Relaxed structures: SiC

Biaxial strain was applied to SiC in the (0001) plane. Positive strain is tensile. The atoms and the rest of the lattice relaxed, so that the only stress is the imposed one.

SiC (P3m1), +2% biaxial strain in the (0001) plane, other dimensions held, relaxed in PBEsol:
{"group": "P3m1", "cell": {"a": 3.141, "c": 52.865}, "sites": [["C", "1a", 0, 0, 0.0834], ["C", "1a", 0, 0, 0.2738], ["C", "1a", 0, 0, 0.3692], ["C", "1a", 0, 0, 0.5596], ["C", "1a", 0, 0, 0.6549], ["C", "1a", 0, 0, 0.7977], ["C", "1a", 0, 0, 0.9881], ["C", "1b", "1/3", "2/3", 0.131], ["C", "1b", "1/3", "2/3", 0.2263], ["C", "1b", "1/3", "2/3", 0.4167], ["C", "1b", "1/3", "2/3", 0.512], ["C", "1b", "1/3", "2/3", 0.7025], ["C", "1b", "1/3", "2/3", 0.8452], ["C", "1b", "1/3", "2/3", 0.9405], ["C", "1c", "2/3", "1/3", 0.0359], ["C", "1c", "2/3", "1/3", 0.1788], ["C", "1c", "2/3", "1/3", 0.3216], ["C", "1c", "2/3", "1/3", 0.4645], ["C", "1c", "2/3", "1/3", 0.6074], ["C", "1c", "2/3", "1/3", 0.7501], ["C", "1c", "2/3", "1/3", 0.893], ["Si", "1a", 0, 0, 0.0475], ["Si", "1a", 0, 0, 0.238], ["Si", "1a", 0, 0, 0.3333], ["Si", "1a", 0, 0, 0.5237], ["Si", "1a", 0, 0, 0.619], ["Si", "1a", 0, 0, 0.7618], ["Si", "1a", 0, 0, 0.9522], ["Si", "1b", "1/3", "2/3", 0.0951], ["Si", "1b", "1/3", "2/3", 0.1904], ["Si", "1b", "1/3", "2/3", 0.3808], ["Si", "1b", "1/3", "2/3", 0.4761], ["Si", "1b", "1/3", "2/3", 0.6666], ["Si", "1b", "1/3", "2/3", 0.8093], ["Si", "1b", "1/3", "2/3", 0.9046], ["Si", "1c", "2/3", "1/3", 0.1428], ["Si", "1c", "2/3", "1/3", 0.2856], ["Si", "1c", "2/3", "1/3", 0.4285], ["Si", "1c", "2/3", "1/3", 0.5714], ["Si", "1c", "2/3", "1/3", 0.7142], ["Si", "1c", "2/3", "1/3", 0.857], ["Si", "1c", "2/3", "1/3", 0.9999]]}

SiC (P3m1), +2% biaxial strain in the (0001) plane, other dimensions held, relaxed in r2SCAN:
{"group": "P3m1", "cell": {"a": 3.14, "c": 52.865}, "sites": [["C", "1a", 0, 0, 0.0834], ["C", "1a", 0, 0, 0.2738], ["C", "1a", 0, 0, 0.3691], ["C", "1a", 0, 0, 0.5596], ["C", "1a", 0, 0, 0.6549], ["C", "1a", 0, 0, 0.7976], ["C", "1a", 0, 0, 0.9881], ["C", "1b", "1/3", "2/3", 0.131], ["C", "1b", "1/3", "2/3", 0.2263], ["C", "1b", "1/3", "2/3", 0.4167], ["C", "1b", "1/3", "2/3", 0.512], ["C", "1b", "1/3", "2/3", 0.7025], ["C", "1b", "1/3", "2/3", 0.8452], ["C", "1b", "1/3", "2/3", 0.9405], ["C", "1c", "2/3", "1/3", 0.0359], ["C", "1c", "2/3", "1/3", 0.1787], ["C", "1c", "2/3", "1/3", 0.3216], ["C", "1c", "2/3", "1/3", 0.4645], ["C", "1c", "2/3", "1/3", 0.6074], ["C", "1c", "2/3", "1/3", 0.7501], ["C", "1c", "2/3", "1/3", 0.893], ["Si", "1a", 0, 0, 0.0475], ["Si", "1a", 0, 0, 0.238], ["Si", "1a", 0, 0, 0.3333], ["Si", "1a", 0, 0, 0.5237], ["Si", "1a", 0, 0, 0.619], ["Si", "1a", 0, 0, 0.7618], ["Si", "1a", 0, 0, 0.9522], ["Si", "1b", "1/3", "2/3", 0.0951], ["Si", "1b", "1/3", "2/3", 0.1904], ["Si", "1b", "1/3", "2/3", 0.3809], ["Si", "1b", "1/3", "2/3", 0.4762], ["Si", "1b", "1/3", "2/3", 0.6666], ["Si", "1b", "1/3", "2/3", 0.8093], ["Si", "1b", "1/3", "2/3", 0.9047], ["Si", "1c", "2/3", "1/3", 0.1428], ["Si", "1c", "2/3", "1/3", 0.2856], ["Si", "1c", "2/3", "1/3", 0.4285], ["Si", "1c", "2/3", "1/3", 0.5714], ["Si", "1c", "2/3", "1/3", 0.7142], ["Si", "1c", "2/3", "1/3", 0.857], ["Si", "1c", "2/3", "1/3", 0.9999]]}

SiC (P3m1), +2% biaxial strain in the (0001) plane, other dimensions held, relaxed in r2SCAN+D3(BJ):
{"group": "P3m1", "cell": {"a": 3.13, "c": 52.692}, "sites": [["C", "1a", 0, 0, 0.0834], ["C", "1a", 0, 0, 0.2738], ["C", "1a", 0, 0, 0.3692], ["C", "1a", 0, 0, 0.5596], ["C", "1a", 0, 0, 0.6549], ["C", "1a", 0, 0, 0.7976], ["C", "1a", 0, 0, 0.9881], ["C", "1b", "1/3", "2/3", 0.131], ["C", "1b", "1/3", "2/3", 0.2263], ["C", "1b", "1/3", "2/3", 0.4167], ["C", "1b", "1/3", "2/3", 0.512], ["C", "1b", "1/3", "2/3", 0.7025], ["C", "1b", "1/3", "2/3", 0.8452], ["C", "1b", "1/3", "2/3", 0.9405], ["C", "1c", "2/3", "1/3", 0.0359], ["C", "1c", "2/3", "1/3", 0.1787], ["C", "1c", "2/3", "1/3", 0.3216], ["C", "1c", "2/3", "1/3", 0.4645], ["C", "1c", "2/3", "1/3", 0.6074], ["C", "1c", "2/3", "1/3", 0.7501], ["C", "1c", "2/3", "1/3", 0.893], ["Si", "1a", 0, 0, 0.0475], ["Si", "1a", 0, 0, 0.238], ["Si", "1a", 0, 0, 0.3333], ["Si", "1a", 0, 0, 0.5237], ["Si", "1a", 0, 0, 0.619], ["Si", "1a", 0, 0, 0.7618], ["Si", "1a", 0, 0, 0.9522], ["Si", "1b", "1/3", "2/3", 0.0951], ["Si", "1b", "1/3", "2/3", 0.1904], ["Si", "1b", "1/3", "2/3", 0.3809], ["Si", "1b", "1/3", "2/3", 0.4762], ["Si", "1b", "1/3", "2/3", 0.6666], ["Si", "1b", "1/3", "2/3", 0.8093], ["Si", "1b", "1/3", "2/3", 0.9046], ["Si", "1c", "2/3", "1/3", 0.1428], ["Si", "1c", "2/3", "1/3", 0.2856], ["Si", "1c", "2/3", "1/3", 0.4285], ["Si", "1c", "2/3", "1/3", 0.5714], ["Si", "1c", "2/3", "1/3", 0.7142], ["Si", "1c", "2/3", "1/3", 0.857], ["Si", "1c", "2/3", "1/3", 0.9999]]}
